Relaxed structures: LiCoOSe

Hydrostatic pressure was applied to LiCoOSe. The atoms and the lattice relaxed at each pressure.

LiCoOSe (R3m), at 1.5 GPa, relaxed in PBEsol (VASP):
{"group": "R3m", "cell": {"a": 3.134, "c": 16.914}, "sites": [["Co", "3a", 0, 0, 0.4833], ["Li", "3a", 0, 0, 0.0388], ["O", "3a", 0, 0, 0.7508], ["Se", "3a", 0, 0, 0.2271]]}

LiCoOSe (R3m), at 3 GPa, relaxed in PBEsol (VASP):
{"group": "R3m", "cell": {"a": 3.122, "c": 16.651}, "sites": [["Co", "3a", 0, 0, 0.5165], ["Li", "3a", 0, 0, 0.9624], ["O", "3a", 0, 0, 0.2498], ["Se", "3a", 0, 0, 0.7712]]}

LiCoOSe (R3m), at 4.5 GPa, relaxed in PBEsol (VASP):
{"group": "R3m", "cell": {"a": 3.11, "c": 16.444}, "sites": [["Co", "3a", 0, 0, 0.4835], ["Li", "3a", 0, 0, 0.0366], ["O", "3a", 0, 0, 0.7497], ["Se", "3a", 0, 0, 0.2301]]}

LiCoOSe (R3m), at 6 GPa, relaxed in PBEsol (VASP):
{"group": "R3m", "cell": {"a": 3.099, "c": 16.273}, "sites": [["Co", "3a", 0, 0, 0.4835], ["Li", "3a", 0, 0, 0.0359], ["O", "3a", 0, 0, 0.7493], ["Se", "3a", 0, 0, 0.2313]]}
